Relaxed structures: Sn3Ge3Se5Te

In Sn3Ge3Se5Te, every Ge atom was replaced by Zn, Cd, Hg or Pb. Each began in the structure of Sn3Ge3Se5Te, and the atoms and the lattice relaxed within its symmetry.

Sn3Ge3Se5Te (P4mm), unstable to distortion according to a learned potential, relaxed in r2SCAN (VASP):
{"group": "P4mm", "cell": {"a": 4.177, "c": 18.015}, "sites": [["Ge", "1a", 0, 0, 0.3356], ["Ge", "1b", 0.5, 0.5, 0.1577], ["Ge", "1b", 0.5, 0.5, 0.4845], ["Se", "1a", 0, 0, 0.4987], ["Se", "1a", 0, 0, 0.8397], ["Se", "1b", 0.5, 0.5, 0.0147], ["Se", "1b", 0.5, 0.5, 0.344], ["Se", "1b", 0.5, 0.5, 0.6711], ["Sn", "1a", 0, 0, 0.6539], ["Sn", "1a", 0, 0, 0.9961], ["Sn", "1b", 0.5, 0.5, 0.8246], ["Te", "1a", 0, 0, 0.1795]]}

Sn3Zn3Se5Te (P4mm), unstable to distortion according to a learned potential, relaxed in PBEsol (VASP):
{"group": "P4mm", "cell": {"a": 4.067, "c": 16.99}, "sites": [["Se", "1a", 0, 0, 0.4872], ["Se", "1a", 0, 0, 0.8276], ["Se", "1b", 0.5, 0.5, 0.0027], ["Se", "1b", 0.5, 0.5, 0.3433], ["Se", "1b", 0.5, 0.5, 0.6442], ["Sn", "1a", 0, 0, 0.0029], ["Sn", "1a", 0, 0, 0.6514], ["Sn", "1b", 0.5, 0.5, 0.8329], ["Te", "1a", 0, 0, 0.1823], ["Zn", "1a", 0, 0, 0.342], ["Zn", "1b", 0.5, 0.5, 0.1922], ["Zn", "1b", 0.5, 0.5, 0.4911]]}

Sn3Cd3Se5Te (P4mm), relaxed in PBEsol (VASP):
{"group": "P4mm", "cell": {"a": 4.149, "c": 17.587}, "sites": [["Cd", "1a", 0, 0, 0.3408], ["Cd", "1b", 0.5, 0.5, 0.1788], ["Cd", "1b", 0.5, 0.5, 0.4965], ["Se", "1a", 0, 0, 0.4963], ["Se", "1a", 0, 0, 0.8294], ["Se", "1b", 0.5, 0.5, 0.3411], ["Se", "1b", 0.5, 0.5, 0.6572], ["Se", "1b", 0.5, 0.5, 0.9987], ["Sn", "1a", 0, 0, 0.6584], ["Sn", "1a", 0, 0, 0.9967], ["Sn", "1b", 0.5, 0.5, 0.8326], ["Te", "1a", 0, 0, 0.1735]]}

Sn3Hg3Se5Te (P4mm), unstable to distortion according to a learned potential, relaxed in PBEsol (VASP):
{"group": "P4mm", "cell": {"a": 4.138, "c": 17.803}, "sites": [["Hg", "1a", 0, 0, 0.3415], ["Hg", "1b", 0.5, 0.5, 0.1794], ["Hg", "1b", 0.5, 0.5, 0.4969], ["Se", "1a", 0, 0, 0.5013], ["Se", "1a", 0, 0, 0.8288], ["Se", "1b", 0.5, 0.5, 0.3436], ["Se", "1b", 0.5, 0.5, 0.6604], ["Se", "1b", 0.5, 0.5, 0.9929], ["Sn", "1a", 0, 0, 0.6581], ["Sn", "1a", 0, 0, 0.9953], ["Sn", "1b", 0.5, 0.5, 0.8307], ["Te", "1a", 0, 0, 0.1712]]}

Sn3Pb3Se5Te (P4mm), relaxed in PBEsol (VASP):
{"group": "P4mm", "cell": {"a": 4.315, "c": 18.24}, "sites": [["Pb", "1a", 0, 0, 0.3393], ["Pb", "1b", 0.5, 0.5, 0.1655], ["Pb", "1b", 0.5, 0.5, 0.503], ["Se", "1a", 0, 0, 0.5062], ["Se", "1a", 0, 0, 0.8309], ["Se", "1b", 0.5, 0.5, 0.3348], ["Se", "1b", 0.5, 0.5, 0.6698], ["Se", "1b", 0.5, 0.5, 0.9948], ["Sn", "1a", 0, 0, 0.6684], ["Sn", "1a", 0, 0, 0.9915], ["Sn", "1b", 0.5, 0.5, 0.8326], ["Te", "1a", 0, 0, 0.1631]]}

Sn3Cd3Se5Te (P4mm), held on the lattice of Sn3Ge3Se5Te, relaxed in r2SCAN (VASP):
{"group": "P4mm", "cell": {"a": 4.176, "c": 18.015}, "sites": [["Cd", "1a", 0, 0, 0.3418], ["Cd", "1b", 0.5, 0.5, 0.1867], ["Cd", "1b", 0.5, 0.5, 0.4976], ["Se", "1a", 0, 0, 0.496], ["Se", "1a", 0, 0, 0.8296], ["Se", "1b", 0.5, 0.5, 0.3439], ["Se", "1b", 0.5, 0.5, 0.6542], ["Se", "1b", 0.5, 0.5, 0.9928], ["Sn", "1a", 0, 0, 0.6559], ["Sn", "1a", 0, 0, 0.9946], ["Sn", "1b", 0.5, 0.5, 0.8337], ["Te", "1a", 0, 0, 0.1734]]}

Sn3Cd3Se5Te (P4mm), held on the lattice of Sn3Ge3Se5Te, relaxed in PBEsol (VASP):
{"group": "P4mm", "cell": {"a": 4.122, "c": 17.617}, "sites": [["Cd", "1a", 0, 0, 0.3407], ["Cd", "1b", 0.5, 0.5, 0.1797], ["Cd", "1b", 0.5, 0.5, 0.4967], ["Se", "1a", 0, 0, 0.4963], ["Se", "1a", 0, 0, 0.829], ["Se", "1b", 0.5, 0.5, 0.3412], ["Se", "1b", 0.5, 0.5, 0.6576], ["Se", "1b", 0.5, 0.5, 0.9981], ["Sn", "1a", 0, 0, 0.6585], ["Sn", "1a", 0, 0, 0.9967], ["Sn", "1b", 0.5, 0.5, 0.8326], ["Te", "1a", 0, 0, 0.1729]]}
